Relaxed structures from a DFT study of interstitial Ni in CdSe (P63mc)

They can include metastable forms and reference structures, such as a clean host or a free molecule. Learned potentials proposed many of the starting structures, and made any amorphous part.

A periodic cell (Cd24NiSe24, charge +2, net moment 2 μB), relaxed in HSE06:
49
Lattice="8.6326 0 -7.0431 -4.3163 7.476 -7.0431 4.3163 7.476 7.0431" pbc="T T T"
Ni 4.337 7.489 -12.981
Se 4.367 4.908 -7.882
Se 2.054 8.692 -7.886
Se 6.483 8.796 -7.886
Cd 2.247 6.213 -7.04
Cd 6.42 6.308 -7.038
Cd 4.242 9.877 -7.043
Cd -0.096 9.954 -6.964
Cd 8.657 10.012 -6.971
Se 8.632 2.275 -4.525
Se -2.34 6.363 -4.529
Se 6.714 13.829 -4.536
Se 6.446 6.185 -4.41
Se 2.148 6.302 -4.413
Se 4.398 9.972 -4.417
Se 4.237 2.508 -4.328
Se 8.675 9.899 -4.337
Se 0.065 10.038 -4.335
Cd 8.614 4.942 -3.627
Cd -0.01 5.052 -3.633
Cd 4.4 12.47 -3.64
Cd 4.266 5.011 -3.489
Cd 6.503 8.665 -3.492
Cd 2.228 8.778 -3.492
Cd 2.1 1.269 -3.412
Cd 6.374 1.311 -3.447
Cd 10.819 8.668 -3.421
Cd -2.042 8.799 -3.446
Cd 8.661 12.342 -3.443
Cd 0.064 12.511 -3.427
Se 8.446 4.857 -0.978
Se -0.021 5.205 -0.983
Se 4.511 12.353 -0.989
Se 6.52 8.655 -0.851
Se 2.168 8.791 -0.85
Se 4.229 4.946 -0.849
Se 2.002 1.176 -0.715
Se 10.883 8.638 -0.73
Se 0.012 12.576 -0.737
Cd -0.052 2.812 -0.132
Cd 10.533 6.044 -0.136
Cd 2.436 13.544 -0.137
Cd 6.367 6.187 0.042
Cd 2.177 6.32 0.045
Cd 4.379 9.889 0.043
Cd 8.647 9.89 0.081
Se 2.177 6.186 2.694
Se 6.533 6.27 2.691
Se 4.279 10 2.692

A periodic cell (Cd24NiSe24, charge +2, net moment 2 μB), relaxed in DD-RSH-CAM:
49
Lattice="8.6326 0 -7.0431 -4.3163 7.476 -7.0431 4.3163 7.476 7.0431" pbc="T T T"
Ni 4.334 7.487 -12.976
Se 4.369 4.903 -7.882
Se 2.049 8.692 -7.886
Se 6.485 8.799 -7.887
Cd 2.249 6.212 -7.042
Cd 6.42 6.309 -7.04
Cd 4.241 9.876 -7.044
Cd -0.097 9.956 -6.963
Cd 8.658 10.015 -6.97
Se 8.632 2.302 -4.524
Se -2.317 6.348 -4.526
Se 6.687 13.815 -4.531
Se 6.448 6.185 -4.412
Se 2.149 6.3 -4.416
Se 4.396 9.973 -4.419
Se 4.237 2.506 -4.325
Se 8.676 9.9 -4.334
Se 0.063 10.04 -4.332
Cd 8.616 4.945 -3.631
Cd -0.007 5.05 -3.638
Cd 4.398 12.469 -3.644
Cd 4.268 5.01 -3.493
Cd 6.502 8.666 -3.497
Cd 2.227 8.778 -3.497
Cd 2.101 1.27 -3.411
Cd 6.377 1.312 -3.447
Cd 10.817 8.669 -3.417
Cd -2.044 8.796 -3.447
Cd 8.659 12.345 -3.444
Cd 0.064 12.51 -3.422
Se 8.427 4.852 -0.982
Se -0.015 5.222 -0.987
Se 4.523 12.339 -0.993
Se 6.521 8.654 -0.852
Se 2.167 8.794 -0.853
Se 4.228 4.945 -0.85
Se 1.996 1.172 -0.719
Se 10.892 8.632 -0.728
Se 0.012 12.587 -0.734
Cd -0.049 2.829 -0.143
Cd 10.515 6.035 -0.144
Cd 2.45 13.536 -0.147
Cd 6.362 6.191 0.051
Cd 2.182 6.324 0.052
Cd 4.379 9.883 0.051
Cd 8.648 9.887 0.082
Se 2.179 6.188 2.701
Se 6.532 6.27 2.699
Se 4.279 9.999 2.701

A periodic cell (Cd24NiSe24, charge +2, net moment 2 μB), relaxed in DD-RSH-CAM:
49
Lattice="8.6326 0 -7.0431 -4.3163 7.476 -7.0431 4.3163 7.476 7.0431" pbc="T T T"
Ni 4.337 7.488 -12.968
Se 4.334 4.926 -7.886
Se 2.078 8.718 -7.886
Se 6.485 8.768 -7.888
Cd 4.341 2.437 -6.969
Cd 2.226 6.252 -7.014
Cd 6.4 6.279 -7.015
Cd -0.088 9.941 -6.967
Cd 4.28 9.883 -7.014
Cd 8.633 10.017 -6.971
Se 8.642 2.305 -4.527
Se -2.32 6.333 -4.527
Se 6.676 13.826 -4.537
Se 6.45 6.182 -4.39
Se 2.143 6.293 -4.391
Se 4.389 9.976 -4.392
Se 4.242 2.499 -4.332
Se 8.673 9.906 -4.336
Se 0.053 10.037 -4.335
Cd -0.012 5.031 -3.636
Cd 8.628 4.952 -3.635
Cd 4.385 12.476 -3.646
Cd 4.272 5.002 -3.484
Cd 6.498 8.672 -3.486
Cd 2.211 8.769 -3.483
Cd 2.108 1.247 -3.429
Cd 6.388 1.322 -3.449
Cd 10.83 8.684 -3.441
Cd -2.044 8.782 -3.45
Cd 8.642 12.349 -3.449
Cd 0.043 12.514 -3.439
Se 8.445 4.845 -0.99
Se -0.033 5.217 -0.99
Se 4.526 12.364 -0.999
Se 4.231 4.941 -0.852
Se 6.529 8.665 -0.853
Se 2.158 8.799 -0.851
Se -0.01 12.584 -0.75
Se 2.011 1.157 -0.733
Se 10.894 8.66 -0.75
Cd -0.016 2.818 -0.15
Cd 10.508 6.079 -0.153
Cd 2.423 13.511 -0.149
Cd 6.374 6.196 0.016
Cd 2.18 6.318 0.018
Cd 4.376 9.895 0.016
Se 2.175 6.203 2.677
Se 6.52 6.256 2.674
Se 4.296 9.992 2.676
